Relaxed structures: Ti8Al2CN5

The amount of Zn in Ti8Al2CN5 was varied, by putting it in place of one Al atom in cells of 48 and 32 atoms. In each cell the atoms and the lattice relaxed.

Zn substituting for Al in Ti8Al2CN5 (P-3m1), 16.7% Zn, relaxed in r2SCAN:
{"group": "P31m", "cell": {"a": 5.187, "c": 23.38}, "sites": [["Al", "2b", "1/3", "2/3", 0.2506], ["Al", "3c", 0, 0.3333, 0.7494], ["C", "3c", 0, 0.6668, 0.0002], ["N", "1a", 0, 0, 0.6048], ["N", "1a", 0, 0, 0.8931], ["N", "2b", "1/3", "2/3", 0.6047], ["N", "2b", "1/3", "2/3", 0.893], ["N", "3c", 0, 0.3342, 0.3945], ["N", "3c", 0, 0.3343, 0.1078], ["N", "3c", 0, 0.6668, 0.4999], ["Ti", "1a", 0, 0, 0.0534], ["Ti", "1a", 0, 0, 0.4459], ["Ti", "2b", "1/3", "2/3", 0.0531], ["Ti", "2b", "1/3", "2/3", 0.4462], ["Ti", "3c", 0, 0.3332, 0.5533], ["Ti", "3c", 0, 0.3333, 0.9474], ["Ti", "3c", 0, 0.6666, 0.6537], ["Ti", "3c", 0, 0.6667, 0.8443], ["Ti", "3c", 0, 0.6669, 0.3463], ["Ti", "3c", 0, 0.667, 0.1557], ["Zn", "1a", 0, 0, 0.2507]]}

Zn substituting for Al in Ti8Al2CN5 (P-3m1), 16.7% Zn, relaxed in PBEsol:
{"group": "P31m", "cell": {"a": 5.158, "c": 23.222}, "sites": [["Al", "2b", "1/3", "2/3", 0.7494], ["Al", "3c", 0, 0.6667, 0.2506], ["C", "3c", 0, 0.3332, 0.9998], ["N", "1a", 0, 0, 0.107], ["N", "1a", 0, 0, 0.395], ["N", "2b", "1/3", "2/3", 0.1071], ["N", "2b", "1/3", "2/3", 0.395], ["N", "3c", 0, 0.3332, 0.5002], ["N", "3c", 0, 0.6656, 0.8921], ["N", "3c", 0, 0.6658, 0.6058], ["Ti", "1a", 0, 0, 0.554], ["Ti", "1a", 0, 0, 0.9466], ["Ti", "2b", "1/3", "2/3", 0.5537], ["Ti", "2b", "1/3", "2/3", 0.9468], ["Ti", "3c", 0, 0.333, 0.8447], ["Ti", "3c", 0, 0.3331, 0.6534], ["Ti", "3c", 0, 0.3333, 0.1552], ["Ti", "3c", 0, 0.3333, 0.3467], ["Ti", "3c", 0, 0.6667, 0.0526], ["Ti", "3c", 0, 0.6668, 0.4468], ["Zn", "1a", 0, 0, 0.7493]]}

Zn substituting for Al in Ti8Al2CN5 (P-3m1), 25% Zn, relaxed in r2SCAN:
32
Lattice="2.9943 0 0 -1.4972 2.5932 0 0 0 46.7338" pbc="T T T"
C 0 0 0.011
Ti 0 1.729 1.253
N 1.497 0.864 2.519
Ti 0 0 3.659
Al 0 1.729 5.879
Ti 0 0 8.116
N 1.497 0.864 9.259
Ti 0 1.729 10.463
N 0 0 11.709
Ti 1.497 0.864 12.967
N 0 1.729 14.178
Ti 0 0 15.293
Zn 1.497 0.864 17.503
Ti 0 0 19.709
N 0 1.729 20.816
Ti 1.497 0.864 22.099
C 0 0 23.337
Ti 0 1.729 24.573
N 1.497 0.864 25.844
Ti 0 0 26.982
Al 0 1.729 29.202
Ti 0 0 31.441
N 1.497 0.864 32.584
Ti 0 1.729 33.785
N 0 0 35.04
Ti 1.497 0.864 36.296
N 0 1.729 37.497
Ti 0 0 38.64
Al 1.497 0.864 40.879
Ti 0 0 43.097
N 0 1.729 44.238
Ti 1.497 0.864 45.503

Zn substituting for Al in Ti8Al2CN5 (P-3m1), 25% Zn, relaxed in PBEsol:
32
Lattice="2.9775 0 0 -1.4888 2.5786 0 0 0 46.412" pbc="T T T"
C 0 0 0.012
Ti 0 1.719 1.246
N 1.489 0.86 2.505
Ti 0 0 3.625
Al 0 1.719 5.84
Ti 0 0 8.073
N 1.489 0.86 9.193
Ti 0 1.719 10.397
N 0 0 11.633
Ti 1.489 0.86 12.879
N 0 1.719 14.087
Ti 0 0 15.184
Zn 1.489 0.86 17.384
Ti 0 0 19.58
N 0 1.719 20.669
Ti 1.489 0.86 21.943
C 0 0 23.173
Ti 0 1.719 24.401
N 1.489 0.86 25.665
Ti 0 0 26.782
Al 0 1.719 28.998
Ti 0 0 31.232
N 1.489 0.86 32.352
Ti 0 1.719 33.554
N 0 0 34.797
Ti 1.489 0.86 36.041
N 0 1.719 37.243
Ti 0 0 38.363
Al 1.489 0.86 40.598
Ti 0 0 42.811
N 0 1.719 43.932
Ti 1.489 0.86 45.19
